Hexagonal TaRhFe from first principles

This crystal was derived from TaIrCo (P63/mmc) by replacing Ir by Rh, then replacing Co by Fe.

We optimised the atoms and lattice with plane-wave r2SCAN in our DFT code, keeping the symmetry. For comparison we relaxed it with the hybrid HSE06 (our DFT code) and PBEsol (our DFT code).

Computing times, on virtual CPUs of a shared AMD EPYC server
Method | k-points | One run
r2SCAN (our DFT code) | 11×11×8 | 39 s on 1 CPU
PBEsol (our DFT code) | 11×11×8 | 26 s on 1 CPU
r2SCAN (our DFT code, second run) | 11×11×8 | 28 s on 1 CPU
MS-PBEl (VASP) | 11×11×8 | not given
HSE06 (our DFT code) | 9×9×7 | 31 s on 6 CPUs
RPA@r2SCAN (VASP) | n/a | not given
PBEsol+DMFT (w2dynamics) | 14×14×10 | not given
One run is the wall time to compute the 6-atom cell from scratch, at fixed geometry with those k-points, plus any analysis of its bands, orbitals and charges, which differs between methods. The RPA's time for a cell covers about twenty starts of its program, on the primitive cell and several k-meshes, which count as one run. DMFT's k-points and times are for primitive cells, which can have fewer atoms, and one run covers its bands and all the iterations of its loop.

The properties listed below are for a state with no moment on Fe. HSE06 tends to make a metal's bands too wide and its moments too large, so a GGA is often nearer to measurement. The density of states is a broadened average over interpolated bands, and can be 20% or more from the value at the Fermi level itself.

The crystal is hexagonal (P63/mmc). Its primitive cell in extended XYZ format, in Å:
6
Lattice="2.1224 -3.6762 0 2.1224 3.6762 0 0 0 5.2643" pbc="T T T"
Fe 2.122 1.225 3.948
Fe 2.122 -1.225 1.316
Ta 2.122 1.225 1.316
Ta 2.122 -1.225 3.948
Rh 0 0 0
Rh 0 0 2.632

At 0 K, r2SCAN finds no imaginary vibration at the zone centre. The RPA's numerical error is about 5 meV per atom in a crystal with a clear gap and 15 in one without, or at times three times that, so it doesn't resolve smaller differences. Its formation energies count from magnetic elements whose own energies can be 0.1 to 0.2 eV per atom off. In RPA@r2SCAN (VASP), at the r2SCAN geometry, this crystal's formation energy from the elements is −0.212 eV/atom.

Formation energy (eV/atom): r2SCAN gives −0.104, HSE06 gives 0.046, PBEsol gives −0.288
Volume per atom (Å³): r2SCAN gives 13.69, HSE06 gives 13.57, PBEsol gives 13.51
Bulk modulus (GPa): HSE06 gives 277, PBEsol gives 273
Density of states at E_F (states/eV per atom): r2SCAN gives 0.57, HSE06 gives 0.26, PBEsol gives 0.66
Shear modulus (GPa): HSE06 gives 132, PBEsol gives 109
Debye temperature from elasticity (K): HSE06 gives 430, PBEsol gives 393

It has no band gap in r2SCAN, and the states at the Fermi level are mainly Fe d and Rh d. It has none in HSE06 either. Dynamical mean-field theory (PBEsol+DMFT in w2dynamics; U = 6.6 eV and J = 0.82 eV on Fe d; U = 4.5 eV and J = 0.67 eV on Rh d) describes the paramagnet at 600 K. Such results depend on U and J. The paramagnet is a Fermi liquid. It has a mass enhancement of 1.4 and no large unscreened d moment.